Relaxed structures: Nb4IrRhAl6

In Nb4IrRhAl6, every Nb atom was replaced by Mo, Ta or W. Each began in the structure of Nb4IrRhAl6, and the atoms and the lattice relaxed within its symmetry.

Mo4IrRhAl6 (P-3m1), relaxed in PBEsol (GPAW):
{"group": "P-3m1", "cell": {"a": 5.082, "c": 7.72}, "sites": [["Al", "6i", 0.1713, 0.3426, 0.7518], ["Ir", "1b", 0, 0, 0.5], ["Mo", "2d", "1/3", "2/3", 0.0752], ["Mo", "2d", "1/3", "2/3", 0.4247], ["Rh", "1a", 0, 0, 0]]}

Ta4IrRhAl6 (P-3m1), relaxed in PBEsol (GPAW):
{"group": "P-3m1", "cell": {"a": 5.129, "c": 7.981}, "sites": [["Al", "6i", 0.1699, 0.3398, 0.7518], ["Ir", "1b", 0, 0, 0.5], ["Rh", "1a", 0, 0, 0], ["Ta", "2d", "1/3", "2/3", 0.071], ["Ta", "2d", "1/3", "2/3", 0.4295]]}

W4IrRhAl6 (P-3m1), relaxed in PBEsol (GPAW):
{"group": "P-3m1", "cell": {"a": 5.054, "c": 7.751}, "sites": [["Al", "6i", 0.1714, 0.3428, 0.7519], ["Ir", "1b", 0, 0, 0.5], ["Rh", "1a", 0, 0, 0], ["W", "2d", "1/3", "2/3", 0.0744], ["W", "2d", "1/3", "2/3", 0.4257]]}

W4IrRhAl6 (P-3m1), held on the lattice of Nb4IrRhAl6, relaxed in r2SCAN (VASP):
{"group": "P-3m1", "cell": {"a": 5.186, "c": 7.934}, "sites": [["Al", "6i", 0.1704, 0.3407, 0.7516], ["Ir", "1b", 0, 0, 0.5], ["Rh", "1a", 0, 0, 0], ["W", "2d", "1/3", "2/3", 0.0783], ["W", "2d", "1/3", "2/3", 0.4218]]}

W4IrRhAl6 (P-3m1), held on the lattice of Nb4IrRhAl6, relaxed in PBEsol (GPAW):
{"group": "P-3m1", "cell": {"a": 5.176, "c": 7.893}, "sites": [["Al", "6i", 0.1709, 0.3417, 0.7516], ["Ir", "1b", 0, 0, 0.5], ["Rh", "1a", 0, 0, 0], ["W", "2d", "1/3", "2/3", 0.0779], ["W", "2d", "1/3", "2/3", 0.4224]]}
